TaNb2Bi3 (I41md)

This crystal was derived from TaNb2P3 (I41md; itself made from NbP by substitution) by replacing P by Bi.

The geometry is from r2SCAN (our DFT code, 500 eV cutoff) under symmetry constraints. Values from PBEsol (our DFT code), the machine-learned potential MACE-MPA-0 and mBEEF (VASP) follow a separate relaxation.

Computing times, on virtual CPUs of a shared AMD EPYC server
Method | k-points | One run
r2SCAN (our DFT code) | 7×7×7 | 1.9 min on 2 CPUs
r2SCAN (VASP) | 7×7×7 | not given
PBEsol (our DFT code) | 7×7×7 | 2.2 min on 1 CPU
mBEEF (VASP) | 7×7×7 | not given
revTPSS (VASP) | 7×7×7 | not given
HSE06 (our DFT code) | 4×4×4 | 1.8 min on 4 CPUs
HISS (our DFT code) | 4×4×4 | 1.7 min on 4 CPUs
MACE-MPA-0 | n/a | under 1 s on 1 CPU
One run is the wall time to compute the 12-atom cell from scratch, at fixed geometry with those k-points, plus any analysis of its bands, orbitals and charges, which differs between methods. Semilocal runs correct the energies, forces and stresses of HSE06 (our DFT code) and HISS (our DFT code) for a coarse k-mesh, and a single run's time leaves them out.

mBEEF is a meta-GGA that was fitted to molecules, solids and adsorption together.

The crystal is tetragonal (I41md). Its primitive cell in extended XYZ format, in Å:
12
Lattice="0 -3.829 0 -3.829 0 0 1.9145 -1.9145 -18.7748" pbc="T T T"
Bi 0 -3.829 -1.012
Bi 0 -1.915 -4.138
Bi -1.915 -1.915 -7.273
Bi -1.915 -3.829 -10.399
Bi 0 -3.829 -13.526
Bi 0 -1.915 -16.66
Nb 0 -3.829 -6.278
Nb 0 -1.915 -9.418
Nb -1.915 -1.915 -0.031
Nb -1.915 -3.829 -15.666
Ta -1.915 -3.829 -3.145
Ta -1.915 -1.915 -12.533

Property | Method and value
Formation energy (eV/atom) | r2SCAN gives 0.351, PBEsol gives 0.325, MACE-MPA-0 gives 0.428, mBEEF gives 0.336
Volume per atom (Å³) | r2SCAN gives 22.94, PBEsol gives 22.37, MACE-MPA-0 gives 22.90, mBEEF gives 22.19
Bulk modulus (GPa) | PBEsol gives 123
Shear modulus (GPa) | PBEsol gives 51
Debye temperature from elasticity (K) | PBEsol gives 241
Highest TO phonon at Γ (cm⁻¹) | r2SCAN gives 207, PBEsol gives 215, MACE-MPA-0 gives 182

It has no band gap in r2SCAN.

At 0 K, r2SCAN finds no imaginary vibration at the zone centre, though MACE-MPA-0 finds it unstable against strain. In r2SCAN it is unstable against its elements.